Relaxed structures: CaAl4O7

In CaAl4O7, one Al atom in 16 (site 2 of 2) was replaced by Fe, Ni or Cu. All runs used one cell of 48 atoms, in which the atoms and the lattice relaxed.

CaAl4O7 (C2/c), relaxed in HSE06:
{"group": "C2/c", "cell": {"a": 12.871, "b": 8.886, "c": 5.446, "beta": 106.5}, "sites": [["Al", "8f", 0.1202, 0.4401, 0.2432], ["Al", "8f", 0.1635, 0.0859, 0.3049], ["Ca", "4e", 0, 0.1938, 0.75], ["O", "4e", 0, 0.4687, 0.75], ["O", "8f", 0.1157, 0.0532, 0.5702], ["O", "8f", 0.1185, 0.2544, 0.1502], ["O", "8f", 0.1928, 0.4445, 0.5797]]}

Fe substituting for Al (site 2 of 2) in CaAl4O7 (C2/c), 1 in 16, spin-polarized, relaxed in HSE06:
48
Lattice="-4.872 -4.4296 -5.2672 -4.9046 4.4763 -5.2767 8.0134 -4.4769 -5.1991" pbc="T T T"
O -1.233 -3.949 -12.656
Ca -2.967 -2.666 -11.806
Al -0.924 -5.215 -11.471
O 1.801 -2.253 -11.273
O 0.759 -4.933 -10.899
O -5.693 -0.46 -10.937
O -8.427 -0.507 -10.199
O -1.934 -4.959 -10.068
O -2.032 -2.187 -9.703
Al 0.702 0.77 -9.476
Al 4.281 -4.935 -9.212
O 2.714 -4.142 -9.175
Ca 2.693 -1.739 -9.156
Al -5.254 -0.516 -9.183
Al -2.139 -0.534 -9.211
O -3.692 0.28 -9.209
Al 1.168 -4.98 -9.139
Al -1.692 -3.684 -8.884
Fe -8.162 0.83 -8.924
O 1.065 -6.635 -8.655
O -5.361 -2.167 -8.698
O -0.018 -3.953 -8.281
O -6.387 0.515 -8.294
O 0.939 -0.471 -8.25
O -2.707 -3.952 -7.486
O -1.737 -0.488 -7.453
O 4.704 -4.941 -7.448
O -2.792 2.198 -7.126
O 3.624 -2.269 -7.046
Al 6.372 -5.234 -6.817
Al -0.066 -0.764 -6.848
O 1.956 -4.727 -6.564
Al 3.52 -3.925 -6.567
Ca -4.493 -2.694 -6.604
Al -2.915 0.557 -6.606
Al 0.398 -3.913 -6.527
O -4.475 -0.237 -6.546
Al -6.038 0.565 -6.534
Al -2.452 -5.214 -6.29
O 0.277 -2.263 -6.038
O 6.624 -3.991 -5.593
O 0.179 0.472 -5.621
O 3.94 -3.99 -4.813
O -2.512 0.544 -4.844
O -3.635 -2.096 -4.55
Al -0.842 0.765 -4.232
Ca 1.156 -1.762 -3.918
O -0.609 -0.475 -3.004

Fe substituting for Al (site 2 of 2) in CaAl4O7 (C2/c), 1 in 16, spin-polarized, relaxed in PBEsol:
48
Lattice="-4.8613 -4.4383 -5.2385 -4.8945 4.4819 -5.2446 8.0347 -4.4864 -5.2059" pbc="T T T"
O -1.21 -3.949 -12.612
Ca -2.937 -2.686 -11.764
Al 2.008 -3.924 -11.666
Al -0.901 -5.232 -11.428
O 1.84 -2.256 -11.215
O -5.671 -0.477 -10.867
O 0.782 -4.954 -10.847
O -8.417 -0.521 -10.129
O -1.923 -4.981 -10.025
O -2.014 -2.198 -9.693
Al 0.738 0.772 -9.455
O 2.744 -4.13 -9.156
Al -2.117 -0.534 -9.212
O -3.673 0.301 -9.169
Al 1.195 -4.987 -9.079
Ca 2.725 -1.727 -9.134
Al -5.237 -0.517 -9.105
Fe -8.154 0.825 -8.865
Al -1.679 -3.688 -8.847
O 1.095 -6.653 -8.611
O -5.335 -2.178 -8.63
O 0 -3.95 -8.237
O 0.979 -0.484 -8.233
O -6.38 0.525 -8.229
O 4.732 -4.959 -7.46
O -2.706 -3.947 -7.447
O -1.713 -0.501 -7.445
O 3.639 -2.27 -7.061
O -2.782 2.206 -7.116
Al 6.402 -5.252 -6.823
Al -0.038 -0.77 -6.831
O 1.974 -4.76 -6.553
Al 3.539 -3.936 -6.593
Ca -4.478 -2.717 -6.564
Al -2.9 0.553 -6.611
Al 0.417 -3.923 -6.474
O -4.46 -0.264 -6.506
Al -2.442 -5.225 -6.258
O 0.3 -2.263 -5.995
O 6.66 -3.991 -5.606
O 0.212 0.483 -5.611
O 3.962 -3.987 -4.832
O -2.495 0.55 -4.842
O -3.625 -2.118 -4.54
Al -0.822 0.768 -4.22
Al -3.725 -0.462 -4.026
Ca 1.165 -1.754 -3.909
O -0.582 -0.488 -3

Ni substituting for Al (site 2 of 2) in CaAl4O7 (C2/c), 1 in 16, spin-polarized, relaxed in HSE06:
48
Lattice="-4.8715 -4.4313 -5.2492 -4.8933 4.4613 -5.2545 8.02 -4.4629 -5.2014" pbc="T T T"
O -1.2 -3.958 -12.667
Ca -2.942 -2.692 -11.781
Al -0.894 -5.213 -11.467
O 1.831 -2.256 -11.235
O 0.776 -4.932 -10.875
O -5.675 -0.47 -10.907
O -8.408 -0.5 -10.165
O -1.922 -4.934 -10.081
O -2.021 -2.18 -9.686
Al 0.71 0.769 -9.447
Al 4.296 -4.945 -9.188
Al -5.256 -0.52 -9.151
Al -2.138 -0.529 -9.192
O -3.694 0.282 -9.172
Al 1.185 -4.971 -9.116
O 2.737 -4.144 -9.144
Ca 2.727 -1.708 -9.133
Al -1.678 -3.677 -8.876
Ni -8.137 0.817 -8.902
O -5.368 -2.17 -8.666
O 1.065 -6.623 -8.632
O -0.008 -3.946 -8.266
O -6.402 0.505 -8.268
O 0.953 -0.467 -8.219
O -2.703 -3.962 -7.489
O 4.712 -4.949 -7.429
O -1.732 -0.492 -7.433
O -2.793 2.188 -7.091
O 3.65 -2.271 -7.044
Al 6.379 -5.228 -6.803
Al -0.062 -0.764 -6.828
Al 3.527 -3.924 -6.562
Ca -4.496 -2.725 -6.582
Al -2.92 0.542 -6.588
O 1.963 -4.724 -6.542
Al 0.408 -3.909 -6.511
O -4.479 -0.259 -6.527
Al -6.039 0.554 -6.511
Al -2.441 -5.206 -6.276
O 0.282 -2.262 -6.019
O 6.624 -3.983 -5.581
O 0.185 0.469 -5.598
O 3.937 -3.969 -4.804
O -2.511 0.519 -4.826
O -3.626 -2.128 -4.529
Al -0.843 0.762 -4.216
Ca 1.168 -1.738 -3.914
O -0.604 -0.469 -2.981

Ni substituting for Al (site 2 of 2) in CaAl4O7 (C2/c), 1 in 16, spin-polarized, relaxed in PBEsol:
48
Lattice="-4.8619 -4.4398 -5.2195 -4.8845 4.468 -5.2225 8.0471 -4.4725 -5.211" pbc="T T T"
O -1.177 -3.959 -12.618
Ca -2.908 -2.713 -11.742
Al 2.017 -3.92 -11.646
Al -0.865 -5.23 -11.422
O 1.876 -2.256 -11.179
O 0.806 -4.953 -10.819
O -5.651 -0.486 -10.837
O -8.402 -0.512 -10.101
O -1.908 -4.959 -10.037
O -2 -2.192 -9.678
Al 0.747 0.773 -9.43
Al -2.113 -0.531 -9.196
Al 1.216 -4.976 -9.053
O 2.769 -4.128 -9.121
Ca 2.765 -1.688 -9.111
Al -5.239 -0.521 -9.074
O -3.672 0.301 -9.125
Al -1.661 -3.683 -8.84
Ni -8.13 0.824 -8.841
O 1.097 -6.642 -8.589
O -5.34 -2.182 -8.6
O 0.012 -3.942 -8.221
O 0.994 -0.479 -8.206
O -6.393 0.508 -8.199
O -2.699 -3.958 -7.452
O 4.745 -4.97 -7.447
O -1.707 -0.504 -7.428
O 3.674 -2.272 -7.058
O -2.78 2.198 -7.082
Al 6.415 -5.247 -6.813
Al -0.033 -0.769 -6.815
Al 3.549 -3.936 -6.595
Al -2.905 0.538 -6.597
O 1.981 -4.757 -6.526
Al 0.427 -3.918 -6.459
Ca -4.484 -2.755 -6.546
O -4.466 -0.283 -6.481
Al -2.429 -5.216 -6.244
O 0.309 -2.26 -5.977
O 6.661 -3.982 -5.599
O 0.22 0.48 -5.59
O 3.96 -3.967 -4.827
O -2.491 0.526 -4.828
O -3.632 -2.142 -4.527
Al -0.821 0.765 -4.208
Al -3.72 -0.479 -4.004
Ca 1.181 -1.728 -3.904
O -0.576 -0.483 -2.978

Ni substituting for Al (site 2 of 2) in CaAl4O7 (C2/c), 1 in 16, spin-polarized, relaxed in r2SCAN:
48
Lattice="-4.8666 -4.4264 -5.2491 -4.8897 4.4567 -5.2535 8.021 -4.4598 -5.2083" pbc="T T T"
O -1.196 -3.954 -12.674
Ca -2.934 -2.69 -11.786
Al -0.884 -5.21 -11.472
O 1.835 -2.256 -11.235
O 0.787 -4.932 -10.884
O -5.665 -0.476 -10.914
O -8.405 -0.501 -10.174
O -1.917 -4.934 -10.089
O -2.012 -2.177 -9.694
Al 0.714 0.769 -9.449
Al 4.298 -4.936 -9.189
Al -5.249 -0.519 -9.158
Al -2.133 -0.528 -9.192
O -3.688 0.282 -9.17
Al 1.191 -4.963 -9.124
O 2.739 -4.136 -9.147
Ca 2.733 -1.7 -9.136
Al -1.67 -3.675 -8.884
Ni -8.13 0.819 -8.904
O -5.362 -2.168 -8.663
O 1.069 -6.615 -8.633
O 0.001 -3.935 -8.275
O -6.389 0.51 -8.273
O 0.957 -0.466 -8.217
O -2.7 -3.958 -7.499
O 4.711 -4.953 -7.429
O -1.732 -0.5 -7.431
O 3.659 -2.272 -7.053
O -2.784 2.184 -7.097
Al 6.38 -5.226 -6.807
Al -0.06 -0.764 -6.826
Al 3.528 -3.923 -6.563
Ca -4.491 -2.728 -6.582
Al -2.915 0.539 -6.585
O 1.965 -4.722 -6.544
Al 0.412 -3.908 -6.519
O -4.473 -0.26 -6.527
Al -6.032 0.553 -6.515
Al -2.435 -5.2 -6.283
O 0.284 -2.262 -6.018
O 6.626 -3.98 -5.584
O 0.191 0.467 -5.594
O 3.936 -3.961 -4.804
O -2.511 0.525 -4.822
O -3.625 -2.12 -4.537
Al -0.841 0.76 -4.214
Ca 1.168 -1.737 -3.916
O -0.599 -0.469 -2.976

Cu substituting for Al (site 2 of 2) in CaAl4O7 (C2/c), 1 in 16, spin-polarized, relaxed in HSE06:
48
Lattice="-4.8769 -4.4008 -5.2421 -4.9241 4.4883 -5.2723 8.0459 -4.4692 -5.1784" pbc="T T T"
O -1.167 -3.934 -12.647
Ca -2.938 -2.663 -11.783
Al 1.992 -3.9 -11.667
Al -0.862 -5.194 -11.449
O 1.826 -2.233 -11.229
O -5.711 -0.406 -10.892
O 0.791 -4.924 -10.826
O -8.472 -0.36 -10.199
O -1.916 -4.896 -10.084
O -2.017 -2.144 -9.688
Al 0.69 0.793 -9.455
Al 4.283 -4.92 -9.197
Al -2.156 -0.496 -9.194
O -3.716 0.316 -9.171
Al 1.195 -4.95 -9.071
O 2.737 -4.1 -9.12
Ca 2.744 -1.656 -9.12
Al -5.278 -0.497 -9.139
Al -1.668 -3.641 -8.876
Cu -8.132 0.961 -8.892
O -5.357 -2.153 -8.677
O 1.079 -6.607 -8.598
O -0.01 -3.924 -8.242
O 0.95 -0.443 -8.224
O -6.445 0.458 -8.225
O -2.705 -3.93 -7.501
O 4.71 -4.968 -7.432
O -1.735 -0.45 -7.44
O -2.827 2.234 -7.068
O 3.672 -2.273 -7.041
Al 6.38 -5.244 -6.793
Al -0.066 -0.746 -6.832
Al 3.539 -3.924 -6.557
Ca -4.528 -2.724 -6.59
Al -2.927 0.577 -6.589
O 1.964 -4.71 -6.53
Al 0.41 -3.888 -6.488
O -4.483 -0.217 -6.515
Al -2.438 -5.141 -6.26
O 0.285 -2.237 -6.009
O 6.611 -3.989 -5.585
O 0.191 0.482 -5.603
O 3.944 -3.962 -4.794
O -2.515 0.532 -4.829
O -3.729 -2.095 -4.573
Al -0.845 0.755 -4.225
Ca 1.186 -1.724 -3.899
O -0.615 -0.479 -2.989

Cu substituting for Al (site 2 of 2) in CaAl4O7 (C2/c), 1 in 16, spin-polarized, relaxed in PBEsol:
48
Lattice="-4.8667 -4.4127 -5.2171 -4.8913 4.4834 -5.2539 8.0492 -4.4484 -5.1999" pbc="T T T"
O -1.142 -3.936 -12.592
Ca -2.901 -2.687 -11.758
Al 2.013 -3.887 -11.615
Al -0.831 -5.21 -11.405
O 1.875 -2.21 -11.183
O 0.824 -4.931 -10.777
O -5.683 -0.411 -10.846
O -8.475 -0.365 -10.192
O -1.9 -4.926 -10.043
O -1.993 -2.152 -9.701
Al 0.726 0.802 -9.46
Al -2.132 -0.494 -9.215
O 2.77 -4.082 -9.112
Ca 2.799 -1.625 -9.117
Al -5.264 -0.485 -9.082
O -3.693 0.339 -9.146
Al 1.225 -4.946 -9.012
Al -1.651 -3.64 -8.857
Cu -8.138 0.951 -8.841
O 1.105 -6.617 -8.564
O -5.333 -2.151 -8.63
O 0.006 -3.91 -8.207
O 0.998 -0.448 -8.231
O -6.437 0.473 -8.159
O 4.729 -4.983 -7.463
O -2.704 -3.917 -7.488
O -1.704 -0.455 -7.452
O 3.699 -2.262 -7.066
O -2.797 2.243 -7.084
Al 6.402 -5.234 -6.813
Al -0.031 -0.743 -6.838
Al 3.55 -3.926 -6.602
Ca -4.518 -2.765 -6.577
Al -2.905 0.578 -6.612
O 1.971 -4.733 -6.534
O -4.46 -0.244 -6.483
Al 0.419 -3.886 -6.444
Al -2.445 -5.139 -6.245
O 0.312 -2.223 -5.98
O 6.612 -3.947 -5.621
O 0.228 0.499 -5.609
O 3.943 -3.949 -4.825
O -2.489 0.548 -4.842
O -3.656 -2.11 -4.618
Al -0.817 0.77 -4.227
Al -3.726 -0.461 -4.04
Ca 1.194 -1.701 -3.901
O -0.588 -0.478 -2.989

Cu substituting for Al (site 2 of 2) in CaAl4O7 (C2/c), 1 in 16, spin-polarized, relaxed in r2SCAN:
48
Lattice="-4.8677 -4.3954 -5.2459 -4.9141 4.4835 -5.2774 8.0367 -4.4626 -5.1886" pbc="T T T"
O -1.165 -3.933 -12.661
Ca -2.927 -2.662 -11.796
Al 1.992 -3.895 -11.686
Al -0.854 -5.192 -11.463
O 1.827 -2.232 -11.233
O -5.697 -0.41 -10.91
O 0.799 -4.924 -10.841
O -8.463 -0.357 -10.221
O -1.909 -4.894 -10.098
O -2.005 -2.138 -9.707
Al 0.697 0.796 -9.463
Al 4.285 -4.907 -9.201
Al -5.269 -0.49 -9.155
Al -2.149 -0.492 -9.201
O -3.707 0.321 -9.18
Al 1.199 -4.94 -9.085
O 2.739 -4.09 -9.135
Ca 2.752 -1.646 -9.132
Al -1.662 -3.634 -8.892
Cu -8.123 0.968 -8.902
O -5.347 -2.143 -8.68
O 1.083 -6.594 -8.602
O -0.004 -3.913 -8.255
O 0.956 -0.441 -8.229
O -6.432 0.469 -8.236
O -2.7 -3.925 -7.517
O 4.705 -4.972 -7.436
O -1.733 -0.455 -7.444
O 3.677 -2.275 -7.057
O -2.816 2.229 -7.085
Al 6.377 -5.242 -6.799
Al -0.061 -0.746 -6.838
Al 3.537 -3.922 -6.561
Ca -4.519 -2.727 -6.6
Al -2.921 0.576 -6.593
O 1.964 -4.709 -6.54
Al 0.412 -3.885 -6.498
O -4.475 -0.221 -6.527
Al -2.436 -5.134 -6.271
O 0.286 -2.235 -6.011
O 6.603 -3.982 -5.591
O 0.195 0.48 -5.605
O 3.939 -3.95 -4.796
O -2.509 0.537 -4.832
O -3.718 -2.082 -4.592
Al -0.839 0.759 -4.226
Ca 1.183 -1.719 -3.905
O -0.613 -0.477 -2.988
